Relaxed structures: Pt4SiGe3

Biaxial strain was applied to Pt4SiGe3 in the (001) plane. Positive strain is tensile. Indices refer to the conventional cell of the ordered crystal (Pm). The atoms and the rest of the lattice relaxed, so that the only stress is the imposed one.

Pt4SiGe3 (Pm), -1.2% biaxial strain in the (001) plane, relaxed in PBE (VASP):
{"group": "Pm", "cell": {"a": 5.47, "b": 3.73, "c": 7.25, "beta": 98.43}, "sites": [["Ge", "1b", 0.43, 0.5, 0.7881], ["Ge", "1b", 0.5237, 0.5, 0.1371], ["Ge", "1b", 0.954, 0.5, 0.8618], ["Pt", "1a", 0.1629, 0, 0.6357], ["Pt", "1a", 0.3983, 0, 0.3173], ["Pt", "1a", 0.6831, 0, 0.6789], ["Pt", "1b", 0.0033, 0.5, 0.2169], ["Si", "1a", 0.8447, 0, 0.3642]]}

Pt4SiGe3 (Pm), -2.4% biaxial strain in the (001) plane, relaxed in PBE (VASP):
{"group": "Pm", "cell": {"a": 5.404, "b": 3.685, "c": 7.387, "beta": 97.76}, "sites": [["Ge", "1b", 0.4286, 0.5, 0.794], ["Ge", "1b", 0.5222, 0.5, 0.1373], ["Ge", "1b", 0.9501, 0.5, 0.8598], ["Pt", "1a", 0.1633, 0, 0.6362], ["Pt", "1a", 0.4009, 0, 0.3224], ["Pt", "1a", 0.6805, 0, 0.6752], ["Pt", "1b", 0.0022, 0.5, 0.209], ["Si", "1a", 0.8523, 0, 0.3662]]}

Pt4SiGe3 (Pm), -3.6% biaxial strain in the (001) plane, relaxed in PBE (VASP):
{"group": "Pm", "cell": {"a": 5.338, "b": 3.639, "c": 7.52, "beta": 97.35}, "sites": [["Ge", "1b", 0.4266, 0.5, 0.7986], ["Ge", "1b", 0.5203, 0.5, 0.1372], ["Ge", "1b", 0.9474, 0.5, 0.8589], ["Pt", "1a", 0.1632, 0, 0.635], ["Pt", "1a", 0.4036, 0, 0.3269], ["Pt", "1a", 0.6784, 0, 0.6729], ["Pt", "1b", 0.0017, 0.5, 0.2031], ["Si", "1a", 0.8589, 0, 0.3674]]}

Pt4SiGe3 (Pm), -3.6% biaxial strain in the (001) plane, other dimensions held, relaxed in PBE (VASP):
{"group": "Pm", "cell": {"a": 5.338, "b": 3.639, "c": 7.112, "beta": 98.75}, "sites": [["Ge", "1b", 0.4303, 0.5, 0.7936], ["Ge", "1b", 0.5271, 0.5, 0.1364], ["Ge", "1b", 0.9572, 0.5, 0.8612], ["Pt", "1a", 0.1608, 0, 0.6356], ["Pt", "1a", 0.3936, 0, 0.3181], ["Pt", "1a", 0.6807, 0, 0.6796], ["Pt", "1b", 0.0082, 0.5, 0.2138], ["Si", "1a", 0.842, 0, 0.3617]]}
